Relaxed structures: Mo2RuN3

One point defect at a time was put into Mo2RuN3: N vacancy (next to 5 Mo and 1 Ru); Mo vacancy (site 2 of 2). The perfect cell has 36 atoms. Its lattice was held, and the atoms relaxed.

Mo2RuN3 (Cc), relaxed in r2SCAN:
{"group": "Cc", "cell": {"a": 2.882, "b": 15.092, "c": 5.502, "beta": 90.0}, "sites": [["Mo", "4a", 0.0003, 0.339, 0.0087], ["Mo", "4a", 0.5, 0.4882, 0.9997], ["N", "4a", 0.4999, 0.3893, 0.7313], ["N", "4a", 0.5, 0.2782, 0.2374], ["N", "4a", 0.5, 0.0532, 0.7623], ["Ru", "4a", 0.4999, 0.168, 0.0105]]}

Mo2RuN3 (Cc), relaxed in PBEsol:
{"group": "Cc", "cell": {"a": 2.856, "b": 14.853, "c": 5.516, "beta": 90.0}, "sites": [["Mo", "4a", 0.0001, 0.0089, 0.4971], ["Mo", "4a", 0.0002, 0.3368, 0.0076], ["N", "4a", 0.0001, 0.4465, 0.2569], ["N", "4a", 0.4998, 0.2779, 0.2403], ["N", "4a", 0.5, 0.3893, 0.736], ["Ru", "4a", 0.4999, 0.1671, 0.0122]]}

A neutral N vacancy (next to 5 Mo and 1 Ru) in Mo2RuN3 (Cc), 36-atom cell, relaxed in r2SCAN:
35
Lattice="2.8819 0 -5.5025 5.7639 0 5.5025 -4.3229 -7.5461 0" pbc="T T T"
Mo -0.004 -5.121 -5.452
Ru 1.43 -2.542 -5.453
N 1.434 -4.194 -4.2
N 2.858 -1.664 -4.204
N -0.005 -6.751 -4.055
Ru 0.006 -4.996 -2.707
Ru 2.88 -4.994 -2.733
Mo 4.323 -2.454 -2.707
Mo 1.447 -2.409 -2.686
Mo 2.853 -0.144 -2.736
N -1.446 -5.882 -1.487
N 1.464 -5.866 -1.447
N 2.888 -3.351 -1.423
N -0.009 -3.341 -1.442
N 1.435 -0.77 -1.278
N 4.327 -0.792 -1.342
Mo -1.426 -7.373 0.011
Mo 1.413 -7.396 0.002
Mo 4.324 -7.37 0.033
Mo -0.006 -5.119 0.041
Ru 1.43 -2.506 0.045
Ru 4.346 -2.513 0.045
Mo 2.887 -5.11 0.056
N 1.451 -4.203 1.298
N 4.319 -4.199 1.306
N 2.891 -1.67 1.266
N 5.777 -1.664 1.315
N 0.028 -6.733 1.454
Mo 2.907 -0.167 2.745
Ru 2.88 -5.142 2.758
Mo 4.297 -2.439 2.808
Mo 5.777 -0.138 2.77
N 1.425 -5.878 4.033
N 2.879 -3.404 4.001
N 4.334 -0.798 4.196

A neutral N vacancy (next to 5 Mo and 1 Ru) in Mo2RuN3 (Cc), 36-atom cell, relaxed in PBEsol:
35
Lattice="2.856 0 -5.5155 5.7121 0 5.5155 -4.284 -7.4267 0" pbc="T T T"
Mo -0.005 -4.994 -5.473
Ru 1.424 -2.483 -5.461
N 1.425 -4.119 -4.191
N 2.836 -1.631 -4.186
N -0.015 -6.636 -4.098
Ru 0.001 -4.937 -2.713
Ru 2.857 -4.943 -2.735
Mo 1.434 -2.421 -2.707
Mo 4.286 -2.447 -2.714
Mo 2.845 -0.103 -2.746
N -1.439 -5.781 -1.465
N 1.448 -5.782 -1.431
N -0.008 -3.302 -1.433
N 2.86 -3.324 -1.41
N 4.28 -0.787 -1.369
N 1.424 -0.77 -1.329
Mo -1.424 -7.286 0.002
Mo 1.406 -7.329 -0.021
Mo 4.296 -7.313 0.004
Mo 0.004 -5.001 0.032
Mo 2.856 -4.992 0.045
Ru 1.416 -2.457 0.053
Ru 4.302 -2.458 0.061
N 1.441 -4.13 1.326
N 4.273 -4.13 1.328
N 2.854 -1.644 1.298
N 5.733 -1.63 1.338
N 0.029 -6.632 1.414
Mo 2.868 -0.125 2.738
Ru 2.853 -5.032 2.782
Mo 4.266 -2.435 2.805
Mo 5.713 -0.093 2.762
N 1.421 -5.785 4.068
N 2.857 -3.331 4.056
N 4.295 -0.79 4.165

A neutral Mo vacancy (site 2 of 2) in Mo2RuN3 (Cc), 36-atom cell, relaxed in r2SCAN:
35
Lattice="2.8819 0 -5.5025 5.7639 0 5.5025 -4.3229 -7.5461 0" pbc="T T T"
Ru 1.442 -2.586 -5.44
N 2.881 -1.681 -4.18
N -0.013 -6.757 -4.116
N 1.457 -4.216 -4.072
Ru -0.083 -5.01 -2.909
Mo 2.881 -0.153 -2.772
Mo 1.437 -2.452 -2.701
Mo 4.337 -2.438 -2.689
N 1.435 -5.883 -1.496
N -0.022 -3.386 -1.459
N -1.475 -5.864 -1.379
N 2.886 -3.349 -1.41
N 1.441 -0.781 -1.292
N 4.33 -0.8 -1.311
Mo 1.452 -7.367 -0.014
Mo -1.4 -7.347 -0.024
Mo 4.282 -7.313 -0.03
Mo -0.03 -5.137 -0.019
Ru 1.402 -2.522 0.045
Mo 2.899 -5.094 0.065
Ru 4.361 -2.583 0.066
N 1.438 -4.194 1.282
N 4.296 -4.195 1.342
N 2.867 -1.687 1.272
N 5.783 -1.682 1.273
N 0.013 -6.742 1.439
N 2.88 -6.743 1.44
Mo 2.853 -0.152 2.719
Ru 0.058 -4.962 2.765
Mo 4.293 -2.455 2.793
Mo 5.78 -0.169 2.751
Ru 2.932 -5.016 2.928
N 1.49 -5.887 4.066
N 2.904 -3.331 4.076
N 4.324 -0.82 4.196

A neutral Mo vacancy (site 2 of 2) in Mo2RuN3 (Cc), 36-atom cell, relaxed in PBEsol:
35
Lattice="2.856 0 -5.5155 5.7121 0 5.5155 -4.284 -7.4267 0" pbc="T T T"
Ru 1.434 -2.516 -5.465
N 2.861 -1.643 -4.155
N -0.011 -6.617 -4.146
N 1.451 -4.143 -4.119
Ru -0.03 -4.929 -2.94
Mo 2.859 -0.085 -2.78
Ru 2.884 -4.914 -2.744
Mo 1.408 -2.438 -2.724
Mo 4.309 -2.439 -2.708
N 1.432 -5.794 -1.456
N -1.457 -5.77 -1.357
N -0.006 -3.331 -1.419
N 2.849 -3.3 -1.413
N 1.431 -0.786 -1.331
N 4.285 -0.788 -1.345
Mo -1.4 -7.28 -0.029
Mo 1.427 -7.301 -0.022
Mo 4.249 -7.269 -0.029
Mo -0.006 -5.012 -0.036
Ru 4.308 -2.529 0.049
Mo 2.858 -4.992 0.057
Ru 1.395 -2.473 0.054
N 1.435 -4.11 1.337
N 2.846 -1.664 1.322
N 5.717 -1.655 1.303
N 0.006 -6.632 1.414
N 2.849 -6.629 1.41
N 4.261 -4.125 1.364
Mo 2.828 -0.105 2.721
Mo 5.722 -0.119 2.748
Mo 4.277 -2.473 2.788
Ru 2.889 -4.94 2.948
N 1.46 -5.79 4.11
N 2.875 -3.287 4.119
N 4.273 -0.809 4.164
